Relaxed structures: YIn3N4

In YIn3N4, one N atom in 16 (next to 4 In and 2 Y) was replaced by C, O or Se. All runs used one cell of 32 atoms, in which the atoms and the lattice relaxed.

C substituting for N (next to 4 In and 2 Y) in YIn3N4 (Pm-3m), 1 in 16, relaxed in PBE (Quantum ESPRESSO):
{"group": "I4/mmm", "cell": {"a": 9.539, "c": 9.573}, "sites": [["C", "2a", 0, 0, 0], ["In", "8f", 0.25, 0.25, 0.25], ["In", "8i", 0, 0.2478, 0], ["In", "8j", 0, 0.2521, 0.5], ["N", "2b", 0, 0, 0.5], ["N", "4c", 0, 0.5, 0], ["N", "8h", 0.248, 0.248, 0.5], ["N", "16n", 0, 0.2503, 0.2525], ["Y", "4d", 0, 0.5, 0.25], ["Y", "4e", 0, 0, 0.2555]]}

O substituting for N (next to 4 In and 2 Y) in YIn3N4 (Pm-3m), 1 in 16, relaxed in r2SCAN (VASP):
{"group": "I4/mmm", "cell": {"a": 9.53, "c": 9.432}, "sites": [["In", "8f", 0.25, 0.25, 0.25], ["In", "8i", 0, 0.249, 0], ["In", "8j", 0, 0.2576, 0.5], ["N", "2a", 0, 0, 0], ["N", "4c", 0, 0.5, 0], ["N", "8h", 0.2488, 0.2488, 0.5], ["N", "16n", 0, 0.249, 0.2532], ["O", "2b", 0, 0, 0.5], ["Y", "4d", 0, 0.5, 0.25], ["Y", "4e", 0, 0, 0.25]]}

O substituting for N (next to 4 In and 2 Y) in YIn3N4 (Pm-3m), 1 in 16, relaxed in PBE (Quantum ESPRESSO):
{"group": "I4/mmm", "cell": {"a": 9.598, "c": 9.492}, "sites": [["In", "8f", 0.25, 0.25, 0.25], ["In", "8i", 0, 0.2488, 0], ["In", "8j", 0, 0.258, 0.5], ["N", "2a", 0, 0, 0], ["N", "4c", 0, 0.5, 0], ["N", "8h", 0.2492, 0.2492, 0.5], ["N", "16n", 0, 0.249, 0.2537], ["O", "2b", 0, 0, 0.5], ["Y", "4d", 0, 0.5, 0.25], ["Y", "4e", 0, 0, 0.2503]]}

Se substituting for N (next to 4 In and 2 Y) in YIn3N4 (Pm-3m), 1 in 16, relaxed in r2SCAN (VASP):
{"group": "I4/mmm", "cell": {"a": 9.588, "c": 9.749}, "sites": [["In", "8f", 0.25, 0.25, 0.25], ["In", "8i", 0, 0.2707, 0], ["In", "8j", 0, 0.2506, 0.5], ["N", "2b", 0, 0, 0.5], ["N", "4c", 0, 0.5, 0], ["N", "8h", 0.2474, 0.2474, 0.5], ["N", "16n", 0, 0.2511, 0.2531], ["Se", "2a", 0, 0, 0], ["Y", "4d", 0, 0.5, 0.25], ["Y", "4e", 0, 0, 0.274]]}

Se substituting for N (next to 4 In and 2 Y) in YIn3N4 (Pm-3m), 1 in 16, relaxed in PBE (Quantum ESPRESSO):
{"group": "I4/mmm", "cell": {"a": 9.652, "c": 9.822}, "sites": [["In", "8f", 0.25, 0.25, 0.25], ["In", "8i", 0, 0.2709, 0], ["In", "8j", 0, 0.2507, 0.5], ["N", "2b", 0, 0, 0.5], ["N", "4c", 0, 0.5, 0], ["N", "8h", 0.2473, 0.2473, 0.5], ["N", "16n", 0, 0.2511, 0.2532], ["Se", "2a", 0, 0, 0], ["Y", "4d", 0, 0.5, 0.25], ["Y", "4e", 0, 0, 0.2747]]}
